Relaxed structures: Hf3ZrO8

In Hf3ZrO8, every Hf atom was replaced by Ti or Sn. Each began in the structure of Hf3ZrO8, and the atoms and the lattice relaxed within its symmetry.

ZrTi3O8 (P2), relaxed in PBE:
{"group": "P2", "cell": {"a": 4.692, "b": 5.632, "c": 5.008, "beta": 90.99}, "sites": [["O", "2e", 0.2298, 0.626, 0.8286], ["O", "2e", 0.2348, 0.8639, 0.3476], ["O", "2e", 0.2614, 0.3697, 0.3224], ["O", "2e", 0.2913, 0.1434, 0.8193], ["Ti", "1b", 0, 0.5618, 0.5], ["Ti", "1c", 0.5, 0.4261, 0], ["Ti", "1d", 0.5, 0.0728, 0.5], ["Zr", "1a", 0, 0.9334, 0]]}

ZrTi3O8 (P1), held on the lattice of Hf3ZrO8, relaxed in PBE:
12
Lattice="-0.0008 5.0765 -0.0062 -0.0037 -0.0062 5.1078 5.3012 -0.0009 -0.0039" pbc="T T T"
O 1.997 2.35 0.129
O 4.595 2.782 0.114
Zr 0.311 1.251 1.045
Ti 3.04 3.94 0.993
O 1.979 0.121 1.883
O 4.556 4.773 1.957
O 3.357 2.585 2.701
O 0.719 2.37 2.798
Ti 2.28 1.432 3.601
Ti 4.933 3.814 3.645
O 0.681 0.075 4.4
O 3.336 4.926 4.521
